Crystal record: Ba3Ag3AuIn2 (Cm)

This crystal was modelled from Ba3Au4In2 (C2/m) by replacing 75% of the Au by Ag in an ordered pattern.

VASP relaxed the cell in r2SCAN, with PBE PAW potentials (Ag, In_d, Ba_sv_GW, Au), a 520 eV cutoff, Gaussian smearing of 0.1 eV. A copy was also relaxed with PBEsol (VASP) and the machine-learned potential PET-MAD-S 1.6.

Computing times, on virtual CPUs of a shared Intel Xeon server
Method | k-points | One run
r2SCAN (VASP) | 7×7×4 | not given
r2SCAN (GPAW) | 7×7×4 | 8.3 min on 8 CPUs
PBEsol (VASP) | 7×7×4 | not given
PET-MAD-S 1.6 | n/a | under 1 s on 1 CPU
One run is the wall time to compute the 9-atom cell from scratch, at fixed geometry with those k-points, plus any analysis of its bands, orbitals and charges, which differs between methods.

The density of states is a broadened average over interpolated bands, and can be 20% or more from the value at the Fermi level itself.

The crystal is monoclinic (Cm). Its primitive cell in extended XYZ format, in Å:
9
Lattice="-2.4917 -2.2632 5.6664 2.4917 -2.2632 5.6664 0 9.5861 0.1468" pbc="T T T"
In 0 4.894 3.917
In 0 0.154 7.55
Ba 0 0.016 0.017
Ba 0 1.289 4.162
Ba 0 3.778 7.304
Ag 0 3.593 1.234
Ag 0 1.471 10.237
Ag 0 7.703 3.252
Au 0 -2.659 8.245

Property | r2SCAN | PBEsol | PET-MAD-S 1.6
Formation energy (eV/atom) | −0.448 | −0.386 | −0.479
Volume per atom (Å³) | 30.26 | 28.65 | 30.07
Bulk modulus (GPa) | n/a | n/a | 37
Density of states within 0.4 eV of E_F (states/eV per atom) | 0.64 | 0.66 | n/a

It has no band gap in r2SCAN.

At 0 K, PET-MAD-S 1.6 finds no imaginary vibration in a supercell of 36 atoms. Its r2SCAN energy of mixing from Ba3Au4In2 and Ba3Ag4In2 in the C2/m structure is −6 meV/atom.